Relaxed structures: Cu2HgGeS4

In Cu2HgGeS4, one Cu atom in 8 was replaced by Hf, Ta or Re. All runs used one cell of 32 atoms, in which the atoms and the lattice relaxed.

Hf substituting for Cu in Cu2HgGeS4 (I-42m), 1 in 8, relaxed in r2SCAN:
32
Lattice="5.504 5.5661 -0.1432 -5.4785 5.5406 -0.0309 5.3791 -0.1607 10.8866" pbc="T T T"
S -1.301 3.967 1.217
S 1.541 7.051 1.216
S 3.889 3.927 1.358
S 1.261 1.075 1.954
Cu 0.023 8.29 2.435
Cu 2.707 5.505 2.518
Cu -0.185 2.712 2.853
Hf -2.674 5.217 2.862
S 1.193 4.286 3.83
S 4.06 6.776 3.883
S -1.19 6.835 3.985
S 1.246 9.483 4.028
Ge 5.37 5.494 5.331
Ge 0.033 5.462 5.401
Hg 2.519 2.892 5.498
Hg 2.818 8.083 5.657
S 6.719 6.804 6.707
S 4.283 9.84 6.728
S 4.166 4.2 6.858
S 1.173 6.682 6.929
Cu 8.284 5.625 7.914
Cu 5.502 8.309 7.987
Cu 5.448 2.767 8.121
Cu 2.727 5.448 8.144
S 7.056 4.096 9.07
S 3.916 7.131 9.162
S 4.04 1.436 9.406
S 1.48 3.968 9.42
Hg 5.519 5.62 10.254
Ge 7.797 2.532 10.713
Hg 10.648 5.186 10.741
Ge 2.644 2.574 10.786

Hf substituting for Cu in Cu2HgGeS4 (I-42m), 1 in 8, relaxed in PBEsol:
32
Lattice="5.443 5.5041 -0.1222 -5.4177 5.4789 -0.0271 5.336 -0.1355 10.8414" pbc="T T T"
S -1.261 3.933 1.201
S 1.509 6.964 1.276
S 3.867 3.905 1.368
S 1.247 1.086 1.917
Cu 2.679 5.443 2.525
Cu 0.017 8.205 2.466
Cu -0.178 2.705 2.82
Hf -2.623 5.168 2.844
S 1.205 4.227 3.793
S 4.02 6.72 3.854
S -1.168 6.798 3.947
S 1.213 9.404 4.028
Ge 5.314 5.464 5.34
Hg 2.531 2.836 5.431
Ge 0.046 5.403 5.395
Hg 2.78 8.021 5.61
S 6.663 6.757 6.723
S 4.117 4.153 6.848
S 4.217 9.718 6.752
S 1.187 6.641 6.936
Cu 8.195 5.57 7.908
Cu 5.438 8.225 7.979
Cu 5.405 2.752 8.098
Cu 2.712 5.411 8.112
S 6.964 4.079 9.06
S 3.893 7.044 9.152
S 4.025 1.414 9.341
S 1.459 3.954 9.345
Hg 5.453 5.559 10.334
Ge 8.063 8.059 10.604
Ge 7.728 2.525 10.701
Hg 5.177 10.648 10.691

Ta substituting for Cu in Cu2HgGeS4 (I-42m), 1 in 8, relaxed in r2SCAN:
32
Lattice="5.4282 5.4876 -0.1438 -5.4487 5.5082 0.0428 5.2506 -0.112 11.0276" pbc="T T T"
S 1.52 6.87 1.247
S -1.285 3.969 1.284
S 3.815 3.846 1.454
S 1.332 1.117 1.885
Cu -0.042 8.052 2.48
Cu 2.69 5.407 2.702
Ta -2.57 5.315 2.827
Cu -0.148 2.638 2.964
S 1.61 9.245 3.654
S 1.116 4.274 3.998
S 4.133 6.574 4.04
S -1.272 6.835 4.15
Ge 5.435 5.152 5.522
Ge -0.046 5.461 5.569
Hg 2.895 7.914 5.705
Hg 2.37 2.872 5.794
S 6.39 6.817 6.944
S 4.046 9.856 6.895
S 1.025 6.814 7.032
S 3.876 4.31 7.116
Cu 8.062 5.702 8.025
Cu 5.244 2.858 8.231
Cu 5.194 8.332 8.204
Cu 2.428 5.553 8.367
S 6.893 4.131 9.192
S 3.675 7.134 9.451
S 3.894 1.526 9.595
S 1.279 4.017 9.682
Hg 5.312 5.58 10.39
Ge 7.557 2.615 10.891
Hg 10.288 5.152 10.89
Ge 7.914 8.113 10.865

Ta substituting for Cu in Cu2HgGeS4 (I-42m), 1 in 8, relaxed in PBEsol:
32
Lattice="5.3877 5.4357 -0.1187 -5.4027 5.4507 0.0301 5.2456 -0.0966 10.933" pbc="T T T"
Hg 5.068 5.23 -0.105
S -1.271 3.927 1.291
S 1.489 6.802 1.318
S 3.808 3.83 1.464
S 1.324 1.154 1.812
Cu -0.061 7.979 2.51
Cu 2.676 5.367 2.686
Ta -2.539 5.302 2.794
Cu -0.133 2.635 2.888
S 1.545 9.211 3.657
S 1.137 4.221 3.922
S 4.116 6.54 3.981
S -1.252 6.799 4.122
Ge 5.407 5.126 5.467
Ge -0.011 5.399 5.537
Hg 2.858 7.888 5.612
Hg 2.4 2.833 5.669
S 6.391 6.76 6.896
S 4.024 9.733 6.886
S 1.074 6.763 7.003
S 3.871 4.246 7.057
Cu 8.016 5.644 7.984
Cu 5.186 8.234 8.142
Cu 5.233 2.826 8.169
Cu 2.454 5.498 8.292
S 6.84 4.102 9.131
S 3.714 7.025 9.378
S 3.905 1.491 9.485
S 1.288 3.985 9.543
Hg 5.29 5.487 10.462
Ge 7.573 2.607 10.813
Ge 7.877 8.03 10.778

Re substituting for Cu in Cu2HgGeS4 (I-42m), 1 in 8, spin-polarized, relaxed in r2SCAN:
{"group": "I-4", "cell": {"a": 7.849, "c": 21.053}, "sites": [["Cu", "2b", 0, 0, 0.5], ["Cu", "2c", 0, 0.5, 0.25], ["Cu", "2d", 0, 0.5, 0.75], ["Cu", "4e", 0, 0, 0.2488], ["Cu", "4f", 0, 0.5, 0.5021], ["Ge", "8g", 0.2471, 0.7501, 0.3748], ["Hg", "8g", 0.2406, 0.7495, 0.6288], ["Re", "2a", 0, 0, 0], ["S", "8g", 0.0147, 0.2484, 0.0546], ["S", "8g", 0.0229, 0.7503, 0.306], ["S", "8g", 0.0253, 0.2488, 0.5569], ["S", "8g", 0.0266, 0.7496, 0.8073]]}

Re substituting for Cu in Cu2HgGeS4 (I-42m), 1 in 8, spin-polarized, relaxed in PBEsol:
{"group": "I-4", "cell": {"a": 7.751, "c": 21.203}, "sites": [["Cu", "2b", 0, 0, 0.5], ["Cu", "2c", 0, 0.5, 0.25], ["Cu", "2d", 0, 0.5, 0.75], ["Cu", "4e", 0, 0, 0.248], ["Cu", "4f", 0, 0.5, 0.5015], ["Ge", "8g", 0.2449, 0.7485, 0.3744], ["Hg", "8g", 0.2346, 0.748, 0.629], ["Re", "2a", 0, 0, 0], ["S", "8g", 0.0075, 0.2473, 0.0546], ["S", "8g", 0.0175, 0.7511, 0.3046], ["S", "8g", 0.0242, 0.2491, 0.5558], ["S", "8g", 0.0246, 0.7491, 0.8064]]}
